Crystal record: BaPdZn3 (Pm-3m)

BaPdZn3 was derived from BaPtZn3 (Pm-3m) by replacing Pt by Pd.

Our DFT code relaxed the cell in r2SCAN, with our DFT code's soft PAW datasets, plane waves to 500 eV, Gaussian smearing of 0.1 eV. A copy was also relaxed with the hybrid HSE06 (our DFT code), PBEsol (VASP) and LDA+SOC (our DFT code).

Computing times, on virtual CPUs of a shared AMD EPYC server
Method | k-points | One run
r2SCAN (our DFT code) | 7×7×7 | 25 s on 1 CPU
PBEsol (VASP) | 7×7×7 | not given
LDA+SOC (our DFT code) | 7×7×7 | 24 s on 1 CPU
LAK (VASP) | 7×7×7 | not given
HSE06 (our DFT code) | 6×6×6 | 42 s on 2 CPUs
One run is the wall time to compute the 5-atom cell from scratch, at fixed geometry with those k-points, plus any analysis of its bands, orbitals and charges, which differs between methods.

A machine-learned potential finds that this structure, once disturbed, distorts and gains at least 48 meV per atom. HSE06 tends to make a metal's bands too wide and its moments too large, so a GGA is often nearer to measurement. The density of states is a broadened average over interpolated bands, and can be 20% or more from the value at the Fermi level itself.

The crystal is cubic (Pm-3m). Its primitive cell in extended XYZ format, in Å:
5
Lattice="4.891 0 0 0 4.891 0 0 0 4.891" pbc="T T T"
Zn 0 2.446 2.446
Zn 2.446 0 2.446
Zn 2.446 2.446 0
Ba 0 0 0
Pd 2.446 2.446 2.446

Property | r2SCAN | HSE06 | PBEsol | LDA+SOC
Formation energy (eV/atom) | −0.346 | −0.396 | −0.285 | −0.289
Volume per atom (Å³) | 23.40 | 23.92 | 22.87 | 21.95
Bulk modulus (GPa) | 60 | 54 | 62 | n/a
Density of states at E_F (states/eV per atom) | 0.44 | 0.34 | 0.55 | 0.54
Shear modulus (GPa) | 24 | 22 | 24 | n/a
Debye temperature from elasticity (K) | 231 | 221 | 228 | n/a

It has no band gap in r2SCAN, and the states at the Fermi level are mainly Ba d and Zn p. It has none in HSE06 either.

At 0 K, PBEsol in our DFT code finds it unstable, with imaginary vibration at the zone centre (down to 34i cm⁻¹).